Relaxed structures: CoPtNi2

In CoPtNi2, every Co atom was replaced by Mn, Ru or Pd. Each began in the structure of CoPtNi2, and the atoms and the lattice relaxed within its symmetry.

RuPtNi2 (R-3m), held on the lattice of CoPtNi2, relaxed in PBEsol (VASP):
{"group": "R-3m", "cell": {"a": 2.591, "c": 24.543}, "sites": [["Ni", "6c", 0, 0, 0.2526], ["Pt", "3b", 0, 0, 0.5], ["Ru", "3a", 0, 0, 0]]}
